Crystal record: Ta2NbN5 (Cmc21)

Ta2NbN5 was modelled from Ta3N5 (Cmcm) by replacing 33.3% of the Ta by Nb in an ordered pattern.

How was it computed?
The geometry is from PBEsol (Quantum ESPRESSO, 50 Ry cutoff) under symmetry constraints. Single-point runs followed with the hybrid PBE0@PBE (GPAW) and r2SCAN (VASP). Values from the machine-learned potential MACE-MPA-0 follow a separate relaxation.

Computing times, on virtual CPUs of a shared server
Method | k-points | One run
PBEsol (Quantum ESPRESSO) | 7×7×3 | 4.4 min on 8 CPUs
r2SCAN (VASP) | 7×7×3 | not given
PBE0@PBE (GPAW) | 4×4×1 | not given
MACE-MPA-0 | n/a | under 1 s on 1 CPU
One run is the wall time to compute the 16-atom cell from scratch, at fixed geometry with those k-points, plus any analysis of its bands, orbitals and charges, which differs between methods.

The PBE0@PBE k-mesh misses a band edge, which was reached by a step of 0.15 eV along the PBEsol bands.

Where are the atoms?
The crystal is orthorhombic, Cmc21 (No. 36), with a = 3.876 Å, b = 10.219 Å, c = 10.237 Å. Its sites are N 4a (0, 0.0464, 0.1201), 4a (0, 0.3100, 0.4257), 4a (0, 0.3077, 0.0734), 4a (0, 0.2365, 0.7512), 4a (0, 0.0472, 0.3799); Ta 4a (0, 0.2002, 0.2503), 4a (0, 0.1341, 0.9406); Nb 4a (0, 0.1319, 0.5588). Ta has 6 N at 1.95 to 2.24 Å; Nb has 6 N at 1.93 to 2.27 Å.

What does the calculation predict?
Band gap (eV): PBEsol gives 0.93, PBE0@PBE gives 2.84, r2SCAN gives 1.31
Formation energy (eV/atom): PBEsol gives −1.126, MACE-MPA-0 gives −1.014
Volume per atom (Å³): PBEsol gives 12.67, MACE-MPA-0 gives 12.99
Bulk modulus (GPa): MACE-MPA-0 gives 212

In PBEsol the gap is indirect; the valence edge is mainly N p; the conduction edge is mainly Nb d and Ta d.

What is known of its stability?
At 0 K, MACE-MPA-0 finds no imaginary vibration in a supercell of 64 atoms.